Relaxed structures: AlB2PAs2

A uniaxial stress strained AlB2PAs2 along [010]. Positive strain is tensile. Indices refer to the conventional cell of the ordered crystal (Imm2). The atoms and the rest of the lattice relaxed, so that the only stress is the imposed one.

AlB2PAs2 (Imm2), +1.2% uniaxial strain along [010], relaxed in r2SCAN (VASP):
{"group": "Imm2", "cell": {"a": 3.518, "b": 10.683, "c": 5.075}, "sites": [["Al", "2b", 0, 0.5, 0.737], ["As", "4d", 0, 0.3168, 0.0255], ["B", "4d", 0, 0.1652, 0.7596], ["P", "2a", 0, 0, 0.9427]]}

AlB2PAs2 (Imm2), +1.2% uniaxial strain along [010], relaxed in PBEsol (VASP):
{"group": "Imm2", "cell": {"a": 3.505, "b": 10.657, "c": 5.07}, "sites": [["Al", "2b", 0, 0.5, 0.7375], ["As", "4d", 0, 0.3158, 0.0269], ["B", "4d", 0, 0.1652, 0.7595], ["P", "2a", 0, 0, 0.9397]]}

AlB2PAs2 (Imm2), +1.2% uniaxial strain along [010], relaxed in HSE06 (VASP):
{"group": "Imm2", "cell": {"a": 3.504, "b": 10.652, "c": 5.064}, "sites": [["Al", "2b", 0, 0.5, 0.7375], ["As", "4d", 0, 0.3163, 0.0263], ["B", "4d", 0, 0.1655, 0.7592], ["P", "2a", 0, 0, 0.9414]]}

AlB2PAs2 (Imm2), +2.4% uniaxial strain along [010], relaxed in r2SCAN (VASP):
{"group": "Imm2", "cell": {"a": 3.517, "b": 10.809, "c": 5.055}, "sites": [["Al", "2b", 0, 0.5, 0.7379], ["As", "4d", 0, 0.3167, 0.0248], ["B", "4d", 0, 0.165, 0.76], ["P", "2a", 0, 0, 0.9424]]}

AlB2PAs2 (Imm2), +2.4% uniaxial strain along [010], relaxed in PBEsol (VASP):
{"group": "Imm2", "cell": {"a": 3.503, "b": 10.783, "c": 5.047}, "sites": [["Al", "2b", 0, 0.5, 0.7385], ["As", "4d", 0, 0.3157, 0.0261], ["B", "4d", 0, 0.1649, 0.76], ["P", "2a", 0, 0, 0.9393]]}

AlB2PAs2 (Imm2), +2.4% uniaxial strain along [010], relaxed in HSE06 (VASP):
{"group": "Imm2", "cell": {"a": 3.503, "b": 10.778, "c": 5.043}, "sites": [["Al", "2b", 0, 0.5, 0.7385], ["As", "4d", 0, 0.3162, 0.0255], ["B", "4d", 0, 0.1652, 0.7597], ["P", "2a", 0, 0, 0.9411]]}

AlB2PAs2 (Imm2), +3.6% uniaxial strain along [010], relaxed in r2SCAN (VASP):
{"group": "Imm2", "cell": {"a": 3.516, "b": 10.936, "c": 5.034}, "sites": [["Al", "2b", 0, 0.5, 0.7389], ["As", "4d", 0, 0.3167, 0.0241], ["B", "4d", 0, 0.1648, 0.7604], ["P", "2a", 0, 0, 0.9421]]}

AlB2PAs2 (Imm2), +3.6% uniaxial strain along [010], relaxed in PBEsol (VASP):
{"group": "Imm2", "cell": {"a": 3.502, "b": 10.91, "c": 5.023}, "sites": [["Al", "2b", 0, 0.5, 0.2605], ["As", "4d", 0, 0.3156, 0.9746], ["B", "4d", 0, 0.1647, 0.2396], ["P", "2a", 0, 0, 0.0611]]}

AlB2PAs2 (Imm2), +3.6% uniaxial strain along [010], relaxed in HSE06 (VASP):
{"group": "Imm2", "cell": {"a": 3.501, "b": 10.904, "c": 5.022}, "sites": [["Al", "2b", 0, 0.5, 0.2606], ["As", "4d", 0, 0.3162, 0.9752], ["B", "4d", 0, 0.1651, 0.2399], ["P", "2a", 0, 0, 0.0592]]}

AlB2PAs2 (Imm2), +3.6% uniaxial strain along [010], other dimensions held, relaxed in r2SCAN (VASP):
{"group": "Imm2", "cell": {"a": 3.52, "b": 10.936, "c": 5.096}, "sites": [["Al", "2b", 0, 0.5, 0.7381], ["As", "4d", 0, 0.3169, 0.0244], ["B", "4d", 0, 0.1649, 0.7605], ["P", "2a", 0, 0, 0.9422]]}

AlB2PAs2 (Imm2), +3.6% uniaxial strain along [010], other dimensions held, relaxed in PBEsol (VASP):
{"group": "Imm2", "cell": {"a": 3.506, "b": 10.91, "c": 5.093}, "sites": [["Al", "2b", 0, 0.5, 0.7386], ["As", "4d", 0, 0.3158, 0.0257], ["B", "4d", 0, 0.1648, 0.7605], ["P", "2a", 0, 0, 0.939]]}

AlB2PAs2 (Imm2), +3.6% uniaxial strain along [010], other dimensions held, relaxed in HSE06 (VASP):
{"group": "Imm2", "cell": {"a": 3.506, "b": 10.904, "c": 5.085}, "sites": [["Al", "2b", 0, 0.5, 0.7386], ["As", "4d", 0, 0.3164, 0.0251], ["B", "4d", 0, 0.1652, 0.7601], ["P", "2a", 0, 0, 0.941]]}
